Relaxed structures: Rb2ZnAsH

One point defect at a time was put into Rb2ZnAsH: H vacancy; Rb vacancy (17-fold site). The perfect cell has 30 atoms. Its lattice was held, and the atoms relaxed.

Rb2ZnAsH (P21/m), relaxed in r2SCAN:
{"group": "P2_1/m", "cell": {"a": 7.203, "b": 4.204, "c": 10.018, "beta": 109.84}, "sites": [["As", "2e", 0.3617, 0.75, 0.7151], ["H", "2e", 0.2114, 0.75, 0.177], ["Rb", "2e", 0.1913, 0.25, 0.4063], ["Rb", "2e", 0.2212, 0.25, 0.9524], ["Zn", "2e", 0.4614, 0.75, 0.2442]]}

Rb2ZnAsH (P21/m), relaxed in r2SCAN+D4:
{"group": "P2_1/m", "cell": {"a": 7.169, "b": 4.191, "c": 9.954, "beta": 109.79}, "sites": [["As", "2e", 0.3607, 0.75, 0.7146], ["H", "2e", 0.2106, 0.75, 0.1772], ["Rb", "2e", 0.1898, 0.25, 0.4054], ["Rb", "2e", 0.2202, 0.25, 0.9526], ["Zn", "2e", 0.4615, 0.75, 0.2446]]}

A neutral H vacancy in Rb2ZnAsH (P21/m), 30-atom cell, spin-polarized, relaxed in r2SCAN:
29
Lattice="-7.2033 -4.2036 -0.0277 3.7672 0 9.4378 -7.2033 8.4071 -0.0277" pbc="T T T"
Rb -8.973 1.09 0.447
Rb -8.968 5.252 0.418
Rb -1.774 1.014 0.473
H -6.3 5.248 1.643
H -6.306 -3.156 1.653
H -6.298 1.061 1.655
Zn -4.735 -3.154 2.28
Zn -4.728 1.054 2.286
Zn -4.732 5.252 2.285
As -10.805 3.152 2.642
As -3.598 -1.054 2.661
As -3.593 3.156 2.68
Rb -7.201 -1.048 3.8
Rb -7.22 3.157 3.796
Rb -7.228 7.349 3.799
Rb -3.406 -3.185 5.55
Rb -3.4 1.081 5.553
Rb -3.413 5.257 5.579
As 0.174 1.029 6.741
As -7.029 1.075 6.716
As -7.067 5.253 6.705
Zn -5.916 -1.051 7.092
Zn -5.908 3.176 7.098
Zn -5.914 7.333 7.1
H -4.342 3.183 7.735
H -4.35 7.324 7.738
Rb -8.891 3.16 8.938
Rb -1.696 -1.054 8.962
Rb -1.649 3.149 8.966

A neutral H vacancy in Rb2ZnAsH (P21/m), 30-atom cell, spin-polarized, relaxed in PBEsol:
29
Lattice="-7.1313 -4.178 -0.0294 3.7322 0 9.3194 -7.1313 8.356 -0.0294" pbc="T T T"
Rb -8.891 1.082 0.433
Rb -8.884 5.22 0.407
Rb -1.764 1.009 0.462
H -6.265 -3.137 1.629
H -6.257 1.054 1.63
H -6.258 5.217 1.615
Zn -4.695 -3.135 2.254
Zn -4.689 1.047 2.259
Zn -4.693 5.221 2.257
As -3.549 -1.047 2.635
As -10.684 3.133 2.614
As -3.545 3.137 2.653
Rb -7.127 -1.042 3.74
Rb -7.144 3.139 3.741
Rb -7.152 7.303 3.744
Rb -3.37 -3.164 5.483
Rb -3.366 1.073 5.486
Rb -3.375 5.225 5.51
As 0.166 1.018 6.647
As -6.964 1.073 6.621
As -7.005 5.221 6.609
Zn -5.858 -1.044 6.99
Zn -5.833 3.161 7.005
Zn -5.84 7.284 7.006
H -4.271 3.165 7.644
H -4.28 7.279 7.646
Rb -8.79 3.143 8.828
Rb -1.666 -1.05 8.855
Rb -1.622 3.129 8.859

A neutral H vacancy in Rb2ZnAsH (P21/m), 30-atom cell, spin-polarized, relaxed in r2SCAN+D4:
29
Lattice="-7.1686 -4.191 -0.0327 3.7559 0 9.3834 -7.1686 8.3819 -0.0327" pbc="T T T"
Rb -8.922 1.088 0.437
Rb -8.917 5.236 0.409
Rb -1.758 1.01 0.467
H -6.28 -3.146 1.638
H -6.272 1.058 1.639
H -6.274 5.232 1.631
Zn -4.712 -3.144 2.266
Zn -4.705 1.051 2.271
Zn -4.708 5.236 2.272
As -3.574 -1.051 2.647
As -10.746 3.143 2.623
As -3.568 3.146 2.665
Rb -7.172 -1.045 3.766
Rb -7.192 3.148 3.761
Rb -7.199 7.327 3.763
Rb -3.38 -3.177 5.521
Rb -3.371 1.078 5.525
Rb -3.383 5.241 5.551
As 0.174 1.027 6.697
As -6.993 1.07 6.666
As -7.033 5.237 6.656
Zn -5.874 -1.048 7.044
Zn -5.873 3.167 7.047
Zn -5.88 7.311 7.049
H -4.307 3.173 7.683
H -4.317 7.303 7.686
Rb -1.695 -1.051 8.904
Rb -8.848 3.148 8.879
Rb -1.64 3.142 8.911
